Relaxed structures: Pt3NiGe2Si2

Biaxial strain was applied to Pt3NiGe2Si2 in the (100) plane. Positive strain is tensile. Indices refer to the conventional cell of the ordered crystal (Pm). The atoms and the rest of the lattice relaxed, so that the only stress is the imposed one.

Pt3NiGe2Si2 (Pm), relaxed in PBEsol (VASP):
{"group": "Pm", "cell": {"a": 5.474, "b": 3.595, "c": 6.036, "beta": 90.1}, "sites": [["Ge", "1a", 0.2058, 0, 0.6013], ["Ge", "1b", 0.8121, 0.5, 0.4229], ["Ni", "1b", 0.5005, 0.5, 0.7102], ["Pt", "1a", 0.4968, 0, 0.2963], ["Pt", "1a", 0.9987, 0, 0.1807], ["Pt", "1b", 0.9897, 0.5, 0.8122], ["Si", "1a", 0.6728, 0, 0.9058], ["Si", "1b", 0.3236, 0.5, 0.0706]]}

Pt3NiGe2Si2 (Pm), relaxed in r2SCAN (VASP):
{"group": "Pm", "cell": {"a": 5.496, "b": 3.601, "c": 6.087, "beta": 90.07}, "sites": [["Ge", "1a", 0.2089, 0, 0.6004], ["Ge", "1b", 0.8102, 0.5, 0.4238], ["Ni", "1b", 0.5029, 0.5, 0.7147], ["Pt", "1a", 0.4937, 0, 0.2932], ["Pt", "1a", 0.9956, 0, 0.1817], ["Pt", "1b", 0.9925, 0.5, 0.8092], ["Si", "1a", 0.6742, 0, 0.908], ["Si", "1b", 0.322, 0.5, 0.069]]}

Pt3NiGe2Si2 (Pm), relaxed in PBE (CP2K):
{"group": "Pm", "cell": {"a": 5.542, "b": 3.648, "c": 6.144, "beta": 90.1}, "sites": [["Ge", "1a", 0.21, 0, 0.398], ["Ge", "1b", 0.8095, 0.5, 0.5784], ["Ni", "1b", 0.503, 0.5, 0.2834], ["Pt", "1a", 0.4936, 0, 0.709], ["Pt", "1a", 0.9966, 0, 0.8204], ["Pt", "1b", 0.9916, 0.5, 0.1893], ["Si", "1a", 0.6766, 0, 0.0935], ["Si", "1b", 0.3191, 0.5, 0.9279]]}

Pt3NiGe2Si2 (Pm), +1% biaxial strain in the (100) plane, relaxed in PBEsol (VASP):
{"group": "Pm", "cell": {"a": 5.422, "b": 3.631, "c": 6.097, "beta": 90.07}, "sites": [["Ge", "1a", 0.2097, 0, 0.3965], ["Ge", "1b", 0.8117, 0.5, 0.5778], ["Ni", "1b", 0.5006, 0.5, 0.2864], ["Pt", "1a", 0.4955, 0, 0.7063], ["Pt", "1a", 0.9975, 0, 0.8207], ["Pt", "1b", 0.9904, 0.5, 0.1894], ["Si", "1a", 0.6731, 0, 0.0948], ["Si", "1b", 0.3216, 0.5, 0.9281]]}

Pt3NiGe2Si2 (Pm), +1% biaxial strain in the (100) plane, relaxed in PBE (CP2K):
{"group": "Pm", "cell": {"a": 5.49, "b": 3.684, "c": 6.205, "beta": 90.31}, "sites": [["Ge", "1a", 0.2147, 0, 0.3954], ["Ge", "1b", 0.809, 0.5, 0.5793], ["Ni", "1b", 0.5033, 0.5, 0.2797], ["Pt", "1a", 0.492, 0, 0.7118], ["Pt", "1a", 0.9951, 0, 0.822], ["Pt", "1b", 0.9923, 0.5, 0.1911], ["Si", "1a", 0.677, 0, 0.0941], ["Si", "1b", 0.3166, 0.5, 0.9266]]}

Pt3NiGe2Si2 (Pm), +2% biaxial strain in the (100) plane, relaxed in PBEsol (VASP):
{"group": "Pm", "cell": {"a": 5.368, "b": 3.667, "c": 6.157, "beta": 90.3}, "sites": [["Ge", "1a", 0.2151, 0, 0.3937], ["Ge", "1b", 0.811, 0.5, 0.5788], ["Ni", "1b", 0.5005, 0.5, 0.282], ["Pt", "1a", 0.4941, 0, 0.7094], ["Pt", "1a", 0.9962, 0, 0.8223], ["Pt", "1b", 0.991, 0.5, 0.1917], ["Si", "1a", 0.6734, 0, 0.0954], ["Si", "1b", 0.3188, 0.5, 0.9267]]}

Pt3NiGe2Si2 (Pm), +2% biaxial strain in the (100) plane, relaxed in PBE (CP2K):
{"group": "Pm", "cell": {"a": 5.437, "b": 3.72, "c": 6.267, "beta": 90.6}, "sites": [["Ge", "1a", 0.2213, 0, 0.3923], ["Ge", "1b", 0.8082, 0.5, 0.5805], ["Ni", "1b", 0.5031, 0.5, 0.2744], ["Pt", "1a", 0.4903, 0, 0.7153], ["Pt", "1a", 0.9936, 0, 0.8239], ["Pt", "1b", 0.9929, 0.5, 0.1938], ["Si", "1a", 0.6775, 0, 0.0949], ["Si", "1b", 0.3131, 0.5, 0.9251]]}

Pt3NiGe2Si2 (Pm), +3% biaxial strain in the (100) plane, relaxed in PBEsol (VASP):
{"group": "Pm", "cell": {"a": 5.316, "b": 3.703, "c": 6.218, "beta": 90.6}, "sites": [["Ge", "1a", 0.2223, 0, 0.39], ["Ge", "1b", 0.8099, 0.5, 0.5801], ["Ni", "1b", 0.5004, 0.5, 0.2767], ["Pt", "1a", 0.4923, 0, 0.7127], ["Pt", "1a", 0.9948, 0, 0.8243], ["Pt", "1b", 0.9915, 0.5, 0.1949], ["Si", "1a", 0.6739, 0, 0.0962], ["Si", "1b", 0.315, 0.5, 0.9251]]}

Pt3NiGe2Si2 (Pm), +3% biaxial strain in the (100) plane, relaxed in r2SCAN (VASP):
{"group": "Pm", "cell": {"a": 5.342, "b": 3.709, "c": 6.269, "beta": 90.74}, "sites": [["Ge", "1a", 0.2311, 0, 0.3881], ["Ge", "1b", 0.8079, 0.5, 0.5801], ["Ni", "1b", 0.5021, 0.5, 0.2703], ["Pt", "1a", 0.4885, 0, 0.7161], ["Pt", "1a", 0.9912, 0, 0.8246], ["Pt", "1b", 0.9933, 0.5, 0.1999], ["Si", "1a", 0.6753, 0, 0.0944], ["Si", "1b", 0.3106, 0.5, 0.9263]]}

Pt3NiGe2Si2 (Pm), +3% biaxial strain in the (100) plane, relaxed in PBE (CP2K):
{"group": "Pm", "cell": {"a": 5.384, "b": 3.757, "c": 6.329, "beta": 90.94}, "sites": [["Ge", "1a", 0.2299, 0, 0.3888], ["Ge", "1b", 0.8066, 0.5, 0.5818], ["Ni", "1b", 0.5026, 0.5, 0.2676], ["Pt", "1a", 0.4884, 0, 0.7192], ["Pt", "1a", 0.9922, 0, 0.8258], ["Pt", "1b", 0.9933, 0.5, 0.1976], ["Si", "1a", 0.6786, 0, 0.0959], ["Si", "1b", 0.3084, 0.5, 0.9234]]}

Pt3NiGe2Si2 (Pm), +3% biaxial strain in the (100) plane, other dimensions held, relaxed in PBEsol (VASP):
{"group": "Pm", "cell": {"a": 5.474, "b": 3.703, "c": 6.217, "beta": 90.1}, "sites": [["Ge", "1a", 0.2182, 0, 0.6061], ["Ge", "1b", 0.8083, 0.5, 0.4201], ["Ni", "1b", 0.5038, 0.5, 0.7227], ["Pt", "1a", 0.4904, 0, 0.2872], ["Pt", "1a", 0.993, 0, 0.1781], ["Pt", "1b", 0.9936, 0.5, 0.8065], ["Si", "1a", 0.6777, 0, 0.9054], ["Si", "1b", 0.315, 0.5, 0.0739]]}

Pt3NiGe2Si2 (Pm), +3% biaxial strain in the (100) plane, other dimensions held, relaxed in PBE (CP2K):
{"group": "Pm", "cell": {"a": 5.543, "b": 3.757, "c": 6.328, "beta": 90.09}, "sites": [["Ge", "1a", 0.2245, 0, 0.3926], ["Ge", "1b", 0.8058, 0.5, 0.582], ["Ni", "1b", 0.5065, 0.5, 0.2684], ["Pt", "1a", 0.4864, 0, 0.719], ["Pt", "1a", 0.9904, 0, 0.8237], ["Pt", "1b", 0.9955, 0.5, 0.1957], ["Si", "1a", 0.6818, 0, 0.0942], ["Si", "1b", 0.3091, 0.5, 0.9244]]}
